Relaxed structures: Ga4NP2As

Films of Ga4NP2As with (11-20) faces were cut to different thicknesses. Each has the bulk's composition, and bare surfaces. Indices refer to the conventional cell of the ordered crystal (P3m1). The in-plane lattice was held at the bulk's, and all atoms relaxed.

Ga4NP2As (P3m1), relaxed in r2SCAN:
{"group": "P3m1", "cell": {"a": 3.735, "c": 12.283}, "sites": [["As", "1b", "1/3", "2/3", 0.4499], ["Ga", "1a", 0, 0, 0.5307], ["Ga", "1a", 0, 0, 0.9911], ["Ga", "1b", "1/3", "2/3", 0.2517], ["Ga", "1b", "1/3", "2/3", 0.7307], ["N", "1a", 0, 0, 0.6893], ["P", "1a", 0, 0, 0.1835], ["P", "1b", "1/3", "2/3", 0.9232]]}

Ga4NP2As (P3m1), relaxed in PBEsol:
{"group": "P3m1", "cell": {"a": 3.725, "c": 12.281}, "sites": [["As", "1b", "1/3", "2/3", 0.4495], ["Ga", "1a", 0, 0, 0.5318], ["Ga", "1a", 0, 0, 0.9909], ["Ga", "1b", "1/3", "2/3", 0.2514], ["Ga", "1b", "1/3", "2/3", 0.7303], ["N", "1a", 0, 0, 0.6901], ["P", "1a", 0, 0, 0.183], ["P", "1b", "1/3", "2/3", 0.923]]}

The (11-20) surface of Ga4NP2As (P3m1), 3.7 Å film, relaxed in r2SCAN:
16
Lattice="12.2834 0 0 0 6.4691 0 0 0 14.8624" pbc="T T F"
As 6.904 3.363 6.044
P 0.984 3.387 6.263
P 10.108 5.506 6.274
Ga 9.081 3.596 7.033
Ga 12.228 5.238 7.125
Ga 3.094 3.39 7.17
N 3.975 5.01 7.41
Ga 5.83 5.014 7.396
N 3.975 1.775 7.452
Ga 5.83 1.779 7.467
Ga 3.094 0.156 7.692
Ga 12.228 2.003 7.737
Ga 9.081 0.361 7.83
P 0.984 0.152 8.6
P 10.108 2.271 8.589
As 6.904 0.128 8.819

The (11-20) surface of Ga4NP2As (P3m1), 3.7 Å film, relaxed in PBEsol:
16
Lattice="12.281 0 0 0 6.4513 0 0 0 14.8624" pbc="T T F"
As 6.909 3.362 6.032
P 0.981 3.383 6.244
P 10.11 5.479 6.257
Ga 9.078 3.58 7.051
Ga 12.223 5.224 7.138
Ga 3.086 3.38 7.169
N 3.974 1.77 7.45
N 3.974 4.996 7.413
Ga 5.833 5.004 7.402
Ga 5.833 1.778 7.461
Ga 3.086 0.155 7.693
Ga 12.223 1.999 7.724
Ga 9.078 0.354 7.812
P 0.981 0.157 8.618
P 10.11 2.253 8.606
As 6.909 0.136 8.831

The (11-20) surface of Ga4NP2As (P3m1), 5.6 Å film, relaxed in r2SCAN:
24
Lattice="12.2834 0 0 0 6.4691 0 0 0 16.7248" pbc="T T F"
As 6.737 3.053 6.106
P 0.99 3.091 6.245
P 10.054 5.563 6.238
Ga 9.007 3.573 6.729
Ga 5.769 5.123 6.754
Ga 12.253 5.087 6.75
N 3.925 5.249 6.876
Ga 3.125 3.541 6.993
P 0.96 0.03 8.362
As 6.89 0.084 8.362
N 3.87 2.22 8.362
P 10.079 2.233 8.362
Ga 0.207 2.272 8.362
Ga 5.861 2.312 8.362
Ga 3.359 6.413 8.362
Ga 9.383 6.441 8.362
Ga 3.125 3.541 9.732
N 3.925 5.249 9.849
Ga 9.007 3.573 9.996
Ga 5.769 5.123 9.97
Ga 12.253 5.087 9.974
P 0.99 3.091 10.48
P 10.054 5.563 10.487
As 6.737 3.053 10.618

The (11-20) surface of Ga4NP2As (P3m1), 5.6 Å film, relaxed in PBEsol:
24
Lattice="12.281 0 0 0 6.4513 0 0 0 16.7248" pbc="T T F"
As 6.733 3.027 6.105
P 0.986 3.072 6.237
P 10.05 5.552 6.231
Ga 8.999 3.566 6.747
Ga 5.772 5.101 6.77
Ga 12.246 5.066 6.767
N 3.923 5.246 6.872
Ga 3.116 3.541 7
P 0.965 0.036 8.362
As 6.902 0.094 8.362
N 3.864 2.197 8.362
P 10.087 2.22 8.362
Ga 0.211 2.279 8.362
Ga 5.857 2.322 8.362
Ga 3.372 6.424 8.362
Ga 9.394 6.405 8.362
Ga 3.116 3.541 9.725
N 3.923 5.246 9.853
Ga 8.999 3.566 9.978
Ga 5.772 5.101 9.955
Ga 12.246 5.066 9.958
P 0.986 3.072 10.488
P 10.05 5.552 10.494
As 6.733 3.027 10.62

The (11-20) surface of Ga4NP2As (P3m1), 7.4 Å film, relaxed in r2SCAN:
32
Lattice="12.2834 0 0 0 6.4691 0 0 0 18.5873" pbc="T T F"
As 6.717 3.094 5.975
P 1.006 3.15 6.211
P 10.061 5.538 6.226
Ga 8.958 3.586 6.745
Ga 12.244 5.09 6.841
Ga 5.762 5.051 6.9
Ga 3.051 3.487 7.206
N 3.941 5.147 7.19
Ga 9.307 0.017 8.248
Ga 0.135 2.239 8.202
Ga 5.847 2.245 8.152
P 10.046 2.236 8.311
P 0.958 0.049 8.391
As 6.848 0.06 8.407
N 3.88 2.148 8.368
Ga 3.365 6.46 8.447
Ga 3.365 3.226 10.14
P 0.958 3.284 10.196
As 6.848 3.295 10.18
N 3.88 5.382 10.219
Ga 9.307 3.252 10.339
P 10.046 5.47 10.276
Ga 0.135 5.473 10.385
Ga 5.847 5.479 10.435
Ga 3.051 0.252 11.381
N 3.941 1.912 11.398
Ga 5.762 1.817 11.688
Ga 12.244 1.856 11.746
Ga 8.958 0.351 11.842
P 10.061 2.303 12.362
P 1.006 6.384 12.377
As 6.717 6.328 12.612

The (11-20) surface of Ga4NP2As (P3m1), 7.4 Å film, relaxed in PBEsol:
32
Lattice="12.281 0 0 0 6.4513 0 0 0 18.5873" pbc="T T F"
As 6.716 3.074 5.962
P 0.999 3.137 6.202
P 10.056 5.529 6.227
Ga 8.946 3.581 6.764
Ga 5.769 5.023 6.926
Ga 12.235 5.069 6.868
Ga 3.035 3.482 7.218
N 3.94 5.135 7.197
Ga 5.844 2.244 8.141
Ga 0.137 2.24 8.203
Ga 9.312 0.009 8.257
P 10.049 2.225 8.311
P 0.965 0.055 8.401
As 6.852 0.064 8.427
N 3.877 2.133 8.366
Ga 3.376 0.009 8.454
Ga 3.376 3.235 10.133
P 0.965 3.28 10.187
As 6.852 3.289 10.16
N 3.877 5.358 10.222
Ga 9.312 3.234 10.33
P 10.049 5.451 10.276
Ga 0.137 5.466 10.384
Ga 5.844 5.47 10.447
Ga 3.035 0.256 11.369
N 3.94 1.909 11.39
Ga 5.769 1.797 11.661
Ga 12.235 1.843 11.719
Ga 8.946 0.356 11.823
P 10.056 2.304 12.36
P 0.999 6.363 12.386
As 6.716 6.3 12.626

The (11-20) surface of Ga4NP2As (P3m1), 9.3 Å film, relaxed in r2SCAN:
40
Lattice="12.2834 0 0 0 6.4691 0 0 0 20.4497" pbc="T T F"
As 6.683 3.122 5.94
P 10.045 5.535 6.159
P 1.009 3.082 6.273
Ga 8.937 3.593 6.692
Ga 12.204 5.026 6.761
Ga 5.742 5.061 6.89
Ga 3.004 3.482 7.339
N 3.953 5.084 7.337
Ga 5.86 2.267 8.12
As 6.926 0.123 8.25
Ga 9.37 6.468 8.226
P 0.908 0.007 8.279
N 3.896 2.036 8.276
Ga 0.1 2.213 8.284
P 9.995 2.249 8.297
Ga 3.284 0.044 8.362
N 3.921 0.04 10.225
Ga 3.529 2.034 10.225
P 1.139 3.1 10.225
Ga 9.084 3.314 10.225
As 6.552 3.417 10.225
Ga 0.243 5.321 10.225
P 10.112 5.422 10.225
Ga 5.757 5.797 10.225
Ga 3.284 0.044 12.087
P 0.908 0.007 12.171
As 6.926 0.123 12.2
N 3.896 2.036 12.173
Ga 0.1 2.213 12.166
P 9.995 2.249 12.152
Ga 9.37 6.468 12.224
Ga 5.86 2.267 12.329
Ga 3.004 3.482 13.11
N 3.953 5.084 13.113
Ga 5.742 5.061 13.559
Ga 12.204 5.026 13.689
Ga 8.937 3.593 13.757
P 1.009 3.082 14.176
P 10.045 5.535 14.29
As 6.683 3.122 14.51

The (11-20) surface of Ga4NP2As (P3m1), 9.3 Å film, relaxed in PBEsol:
40
Lattice="12.281 0 0 0 6.4513 0 0 0 20.4497" pbc="T T F"
As 6.685 3.101 5.936
P 10.039 5.528 6.159
P 0.999 3.061 6.274
Ga 8.926 3.592 6.718
Ga 12.189 5.001 6.785
Ga 5.747 5.034 6.912
N 3.947 5.074 7.33
Ga 2.988 3.477 7.352
Ga 5.86 2.265 8.118
Ga 9.384 6.44 8.235
P 0.906 0.014 8.283
As 6.939 0.125 8.258
N 3.895 2.029 8.271
Ga 0.098 2.22 8.297
P 9.996 2.242 8.308
Ga 3.281 0.048 8.361
N 3.92 0.045 10.225
Ga 3.543 2.034 10.225
P 1.162 3.094 10.225
Ga 9.07 3.302 10.225
As 6.542 3.411 10.225
Ga 0.254 5.304 10.225
P 10.124 5.396 10.225
Ga 5.756 5.789 10.225
Ga 3.281 0.048 12.089
P 9.996 2.242 12.141
P 0.906 0.014 12.167
As 6.939 0.125 12.192
N 3.895 2.029 12.179
Ga 0.098 2.22 12.153
Ga 9.384 6.44 12.215
Ga 5.86 2.265 12.331
Ga 2.988 3.477 13.097
N 3.947 5.074 13.119
Ga 5.747 5.034 13.537
Ga 8.926 3.592 13.731
Ga 12.189 5.001 13.665
P 0.999 3.061 14.176
P 10.039 5.528 14.291
As 6.685 3.101 14.514
